Relaxed structures: LaPd4Sn6

Films of LaPd4Sn6 with (001) faces were cut to different thicknesses. Each has the bulk's composition, and bare surfaces. Indices refer to the conventional cell of the ordered crystal (I-42m). The in-plane lattice was held at the bulk's, and all atoms relaxed.

LaPd4Sn6 (I-42m), relaxed in PBEsol:
{"group": "I-42m", "cell": {"a": 6.989, "c": 9.976}, "sites": [["La", "2a", 0, 0, 0], ["Pd", "8i", 0.1674, 0.1674, 0.4116], ["Sn", "4c", 0, 0.5, 0], ["Sn", "8i", 0.1922, 0.1922, 0.694]]}

LaPd4Sn6 (I-42m), relaxed in r2SCAN+D3(BJ):
{"group": "I-42m", "cell": {"a": 7.008, "c": 9.996}, "sites": [["La", "2a", 0, 0, 0], ["Pd", "8i", 0.1663, 0.1663, 0.4071], ["Sn", "4c", 0, 0.5, 0], ["Sn", "8i", 0.1954, 0.1954, 0.6892]]}

The (001) surface of LaPd4Sn6 (I-42m), 5.0 Å film, relaxed in r2SCAN:
11
Lattice="7.0486 0 0 0 7.0486 0 0 0 16.8701" pbc="T T F"
Sn 5.867 1.181 6.436
Sn 1.181 5.867 6.436
Pd 1.277 1.277 7.698
Pd 5.771 5.771 7.698
Sn 3.524 0 8.435
Sn 0 3.524 8.435
La 3.524 3.524 8.435
Pd 5.771 1.277 9.172
Pd 1.277 5.771 9.172
Sn 1.181 1.181 10.435
Sn 5.867 5.867 10.435

The (001) surface of LaPd4Sn6 (I-42m), 5.0 Å film, relaxed in PBEsol:
11
Lattice="6.9889 0 0 0 6.9889 0 0 0 16.8701" pbc="T T F"
Sn 5.803 1.186 6.444
Sn 1.186 5.803 6.444
Pd 1.263 1.263 7.695
Pd 5.726 5.726 7.695
Sn 3.494 0 8.435
Sn 0 3.494 8.435
La 3.494 3.494 8.435
Pd 5.726 1.263 9.175
Pd 1.263 5.726 9.175
Sn 1.186 1.186 10.426
Sn 5.803 5.803 10.426

The (001) surface of LaPd4Sn6 (I-42m), 5.0 Å film, relaxed in r2SCAN+D3(BJ):
11
Lattice="7.0089 0 0 0 7.0089 0 0 0 16.8701" pbc="T T F"
Sn 5.809 1.2 6.443
Sn 1.2 5.809 6.443
Pd 1.265 1.265 7.68
Pd 5.744 5.744 7.68
Sn 3.504 0 8.435
Sn 0 3.504 8.435
La 3.504 3.504 8.435
Pd 5.744 1.265 9.19
Pd 1.265 5.744 9.19
Sn 1.2 1.2 10.427
Sn 5.809 5.809 10.427

The (001) surface of LaPd4Sn6 (I-42m), 10.0 Å film, relaxed in r2SCAN:
22
Lattice="7.0486 0 0 0 7.0486 0 0 0 21.8582" pbc="T T F"
Sn 5.88 1.169 6.335
Sn 1.169 5.88 6.335
Pd 1.165 1.165 7.821
Pd 5.884 5.884 7.821
Sn 3.524 0 8.107
Sn 0 3.524 8.107
La 3.524 3.524 8.201
Pd 5.706 1.343 9.29
Pd 1.343 5.706 9.29
Sn 1.158 1.158 10.452
Sn 5.89 5.89 10.452
Sn 4.683 2.366 11.406
Sn 2.366 4.683 11.406
Pd 2.182 2.182 12.568
Pd 4.867 4.867 12.568
La 0 0 13.657
Sn 3.524 0 13.751
Sn 0 3.524 13.751
Pd 4.689 2.36 14.038
Pd 2.36 4.689 14.038
Sn 2.356 2.356 15.523
Sn 4.693 4.693 15.523

The (001) surface of LaPd4Sn6 (I-42m), 10.0 Å film, relaxed in PBEsol:
22
Lattice="6.9889 0 0 0 6.9889 0 0 0 21.8582" pbc="T T F"
Sn 5.815 1.174 6.354
Sn 1.174 5.815 6.354
Pd 1.152 1.152 7.822
Pd 5.837 5.837 7.822
Sn 3.494 0 8.14
Sn 0 3.494 8.14
La 3.494 3.494 8.3
Pd 5.673 1.316 9.285
Pd 1.316 5.673 9.285
Sn 1.176 1.176 10.448
Sn 5.813 5.813 10.448
Sn 4.671 2.318 11.41
Sn 2.318 4.671 11.41
Pd 2.179 2.179 12.573
Pd 4.81 4.81 12.573
La 0 0 13.558
Sn 3.494 0 13.718
Sn 0 3.494 13.718
Pd 4.646 2.343 14.037
Pd 2.343 4.646 14.037
Sn 2.32 2.32 15.505
Sn 4.668 4.668 15.505

The (001) surface of LaPd4Sn6 (I-42m), 10.0 Å film, relaxed in r2SCAN+D3(BJ):
22
Lattice="7.0089 0 0 0 7.0089 0 0 0 21.8582" pbc="T T F"
Sn 5.835 1.174 6.333
Sn 1.174 5.835 6.333
Pd 1.153 1.153 7.823
Pd 5.856 5.856 7.823
Sn 3.504 0 8.126
Sn 0 3.504 8.126
La 3.504 3.504 8.19
Pd 5.67 1.339 9.293
Pd 1.339 5.67 9.293
Sn 1.152 1.152 10.453
Sn 5.857 5.857 10.453
Sn 4.657 2.352 11.405
Sn 2.352 4.657 11.405
Pd 2.166 2.166 12.566
Pd 4.843 4.843 12.566
La 0 0 13.668
Sn 3.504 0 13.732
Sn 0 3.504 13.732
Pd 4.657 2.351 14.035
Pd 2.351 4.657 14.035
Sn 2.33 2.33 15.525
Sn 4.679 4.679 15.525

The (001) surface of LaPd4Sn6 (I-42m), 15.0 Å film, relaxed in r2SCAN:
33
Lattice="7.0486 0 0 0 7.0486 0 0 0 26.8463" pbc="T T F"
Sn 5.874 1.175 6.344
Sn 1.175 5.874 6.344
Pd 1.163 1.163 7.839
Pd 5.886 5.886 7.839
La 3.524 3.524 7.979
Sn 3.524 0 8.102
Sn 0 3.524 8.102
Pd 5.709 1.34 9.296
Pd 1.34 5.709 9.296
Sn 1.199 1.199 10.454
Sn 5.849 5.849 10.454
Sn 4.622 2.427 11.329
Sn 2.427 4.622 11.329
Pd 2.218 2.218 12.688
Pd 4.831 4.831 12.688
La 0 0 13.423
Sn 3.524 0 13.423
Sn 0 3.524 13.423
Pd 4.831 2.218 14.159
Pd 2.218 4.831 14.159
Sn 2.427 2.427 15.517
Sn 4.622 4.622 15.517
Sn 5.849 1.199 16.393
Sn 1.199 5.849 16.393
Pd 1.34 1.34 17.55
Pd 5.709 5.709 17.55
Sn 3.524 0 18.744
Sn 0 3.524 18.744
La 3.524 3.524 18.867
Pd 5.886 1.163 19.007
Pd 1.163 5.886 19.007
Sn 1.175 1.175 20.502
Sn 5.874 5.874 20.502

The (001) surface of LaPd4Sn6 (I-42m), 15.0 Å film, relaxed in PBEsol:
33
Lattice="6.9889 0 0 0 6.9889 0 0 0 26.8463" pbc="T T F"
Sn 5.816 1.173 6.385
Sn 1.173 5.816 6.385
Pd 1.156 1.156 7.864
Pd 5.833 5.833 7.864
La 3.494 3.494 8.058
Sn 3.494 0 8.163
Sn 0 3.494 8.163
Pd 5.682 1.307 9.311
Pd 1.307 5.682 9.311
Sn 1.213 1.213 10.485
Sn 5.776 5.776 10.485
Sn 4.6 2.389 11.33
Sn 2.389 4.6 11.33
Pd 2.221 2.221 12.707
Pd 4.768 4.768 12.707
La 0 0 13.423
Sn 3.494 0 13.423
Sn 0 3.494 13.423
Pd 4.768 2.221 14.139
Pd 2.221 4.768 14.139
Sn 2.389 2.389 15.516
Sn 4.6 4.6 15.516
Sn 5.776 1.213 16.362
Sn 1.213 5.776 16.362
Pd 1.307 1.307 17.536
Pd 5.682 5.682 17.536
Sn 3.494 0 18.683
Sn 0 3.494 18.683
La 3.494 3.494 18.789
Pd 5.833 1.156 18.982
Pd 1.156 5.833 18.982
Sn 1.173 1.173 20.461
Sn 5.816 5.816 20.461

The (001) surface of LaPd4Sn6 (I-42m), 15.0 Å film, relaxed in r2SCAN+D3(BJ):
33
Lattice="7.0089 0 0 0 7.0089 0 0 0 26.8463" pbc="T T F"
Sn 5.831 1.178 6.36
Sn 1.178 5.831 6.36
Pd 1.155 1.155 7.851
Pd 5.854 5.854 7.851
La 3.504 3.504 7.999
Sn 3.504 0 8.134
Sn 0 3.504 8.134
Pd 5.682 1.326 9.318
Pd 1.326 5.682 9.318
Sn 1.202 1.202 10.464
Sn 5.807 5.807 10.464
Sn 4.601 2.407 11.339
Sn 2.407 4.601 11.339
Pd 2.208 2.208 12.689
Pd 4.801 4.801 12.689
La 0 0 13.423
Sn 3.504 0 13.423
Sn 0 3.504 13.423
Pd 4.801 2.208 14.157
Pd 2.208 4.801 14.157
Sn 2.407 2.407 15.508
Sn 4.601 4.601 15.508
Sn 5.807 1.202 16.383
Sn 1.202 5.807 16.383
Pd 1.326 1.326 17.528
Pd 5.682 5.682 17.528
Sn 3.504 0 18.712
Sn 0 3.504 18.712
La 3.504 3.504 18.847
Pd 5.854 1.155 18.996
Pd 1.155 5.854 18.996
Sn 1.178 1.178 20.486
Sn 5.831 5.831 20.486
